Relaxed structures: AuCu

The amount of Ag in AuCu was varied, by putting it in place of one Au atom in cells of 32, 16 and 8 atoms. In each cell the atoms and the lattice relaxed.

AuCu (P4/mmm), relaxed in PBEsol+D3 (GPAW) (doubtful: the k-mesh, or the interpolation on it, may be too coarse):
{"group": "P4/mmm", "cell": {"a": 2.781, "c": 3.626}, "sites": [["Au", "1d", 0.5, 0.5, 0.5], ["Cu", "1a", 0, 0, 0]]}

Ag substituting for Au in AuCu (P4/mmm), 6.25% Ag, relaxed in r2SCAN (our DFT code):
{"group": "I4/mmm", "cell": {"a": 8.115, "c": 14.104}, "sites": [["Ag", "2b", 0, 0, 0.5], ["Au", "2a", 0, 0, 0], ["Au", "4c", 0, 0.5, 0], ["Au", "4d", 0, 0.5, 0.25], ["Au", "4e", 0, 0, 0.2522], ["Au", "8f", 0.25, 0.25, 0.25], ["Au", "8h", 0.2489, 0.2489, 0.5], ["Cu", "16n", 0, 0.2488, 0.125], ["Cu", "16n", 0, 0.2516, 0.3749]]}

Ag substituting for Au in AuCu (P4/mmm), 6.25% Ag, relaxed in PBEsol (VASP):
{"group": "I4/mmm", "cell": {"a": 8.032, "c": 14.078}, "sites": [["Ag", "2b", 0, 0, 0.5], ["Au", "2a", 0, 0, 0], ["Au", "4c", 0, 0.5, 0], ["Au", "4d", 0, 0.5, 0.25], ["Au", "4e", 0, 0, 0.2516], ["Au", "8f", 0.25, 0.25, 0.25], ["Au", "8h", 0.249, 0.249, 0.5], ["Cu", "16n", 0, 0.2491, 0.125], ["Cu", "16n", 0, 0.251, 0.375]]}

Ag substituting for Au in AuCu (P4/mmm), 6.25% Ag, relaxed in r2SCAN+SOC (our DFT code):
{"group": "I4/mmm", "cell": {"a": 8.092, "c": 14.099}, "sites": [["Ag", "2b", 0, 0, 0.5], ["Au", "2a", 0, 0, 0], ["Au", "4c", 0, 0.5, 0], ["Au", "4d", 0, 0.5, 0.25], ["Au", "4e", 0, 0, 0.2523], ["Au", "8f", 0.25, 0.25, 0.25], ["Au", "8h", 0.2491, 0.2491, 0.5], ["Cu", "16n", 0, 0.2488, 0.1251], ["Cu", "16n", 0, 0.2518, 0.3749]]}

Ag substituting for Au in AuCu (P4/mmm), 6.25% Ag, relaxed in HSE06 (our DFT code) (doubtful: the k-mesh, or the interpolation on it, may be too coarse):
{"group": "I4/mmm", "cell": {"a": 8.135, "c": 14.308}, "sites": [["Ag", "2b", 0, 0, 0.5], ["Au", "2a", 0, 0, 0], ["Au", "4c", 0, 0.5, 0], ["Au", "4d", 0, 0.5, 0.25], ["Au", "4e", 0, 0, 0.2518], ["Au", "8f", 0.25, 0.25, 0.25], ["Au", "8h", 0.2494, 0.2494, 0.5], ["Cu", "16n", 0, 0.2489, 0.1251], ["Cu", "16n", 0, 0.2516, 0.3749]]}

Ag substituting for Au in AuCu (P4/mmm), 12.5% Ag, relaxed in r2SCAN (our DFT code) (doubtful: the k-mesh, or the interpolation on it, may be too coarse):
{"group": "I4/mmm", "cell": {"a": 8.024, "c": 7.215}, "sites": [["Ag", "2b", 0, 0, 0.5], ["Au", "2a", 0, 0, 0], ["Au", "4c", 0, 0.5, 0], ["Au", "8h", 0.2484, 0.2484, 0.5], ["Cu", "16n", 0, 0.2502, 0.2489]]}

Ag substituting for Au in AuCu (P4/mmm), 12.5% Ag, relaxed in PBEsol (VASP) (doubtful: the k-mesh, or the interpolation on it, may be too coarse):
{"group": "I4/mmm", "cell": {"a": 7.925, "c": 7.231}, "sites": [["Ag", "2b", 0, 0, 0.5], ["Au", "2a", 0, 0, 0], ["Au", "4c", 0, 0.5, 0], ["Au", "8h", 0.2487, 0.2487, 0.5], ["Cu", "16n", 0, 0.25, 0.2492]]}

Ag substituting for Au in AuCu (P4/mmm), 12.5% Ag, relaxed in r2SCAN+SOC (our DFT code) (doubtful: the k-mesh, or the interpolation on it, may be too coarse):
{"group": "I4/mmm", "cell": {"a": 7.992, "c": 7.232}, "sites": [["Ag", "2b", 0, 0, 0.5], ["Au", "2a", 0, 0, 0], ["Au", "4c", 0, 0.5, 0], ["Au", "8h", 0.2487, 0.2487, 0.5], ["Cu", "16n", 0, 0.2503, 0.2489]]}

Ag substituting for Au in AuCu (P4/mmm), 12.5% Ag, relaxed in HSE06 (our DFT code) (doubtful: the k-mesh, or the interpolation on it, may be too coarse):
{"group": "I4/mmm", "cell": {"a": 7.991, "c": 7.43}, "sites": [["Ag", "2b", 0, 0, 0.5], ["Au", "2a", 0, 0, 0], ["Au", "4c", 0, 0.5, 0], ["Au", "8h", 0.2491, 0.2491, 0.5], ["Cu", "16n", 0, 0.2506, 0.2492]]}

Ag substituting for Au in AuCu (P4/mmm), 25% Ag, relaxed in r2SCAN (our DFT code):
{"group": "I4/mmm", "cell": {"a": 5.672, "c": 7.208}, "sites": [["Ag", "2a", 0, 0, 0], ["Au", "2b", 0, 0, 0.5], ["Au", "4c", 0, 0.5, 0], ["Cu", "8f", 0.25, 0.25, 0.25]]}

Ag substituting for Au in AuCu (P4/mmm), 25% Ag, relaxed in PBEsol (VASP):
{"group": "I4/mmm", "cell": {"a": 5.613, "c": 7.198}, "sites": [["Ag", "2a", 0, 0, 0], ["Au", "2b", 0, 0, 0.5], ["Au", "4c", 0, 0.5, 0], ["Cu", "8f", 0.25, 0.25, 0.25]]}

Ag substituting for Au in AuCu (P4/mmm), 25% Ag, relaxed in PBEsol+D3 (GPAW):
{"group": "I4/mmm", "cell": {"a": 5.497, "c": 7.388}, "sites": [["Ag", "2a", 0, 0, 0], ["Au", "2b", 0, 0, 0.5], ["Au", "4c", 0, 0.5, 0], ["Cu", "8f", 0.25, 0.25, 0.25]]}

Ag substituting for Au in AuCu (P4/mmm), 25% Ag, relaxed in r2SCAN+SOC (our DFT code):
{"group": "I4/mmm", "cell": {"a": 5.664, "c": 7.186}, "sites": [["Ag", "2a", 0, 0, 0], ["Au", "2b", 0, 0, 0.5], ["Au", "4c", 0, 0.5, 0], ["Cu", "8f", 0.25, 0.25, 0.25]]}

Ag substituting for Au in AuCu (P4/mmm), 25% Ag, relaxed in HSE06 (our DFT code) (doubtful: the k-mesh, or the interpolation on it, may be too coarse):
{"group": "I4/mmm", "cell": {"a": 5.663, "c": 7.395}, "sites": [["Ag", "2a", 0, 0, 0], ["Au", "2b", 0, 0, 0.5], ["Au", "4c", 0, 0.5, 0], ["Cu", "8f", 0.25, 0.25, 0.25]]}
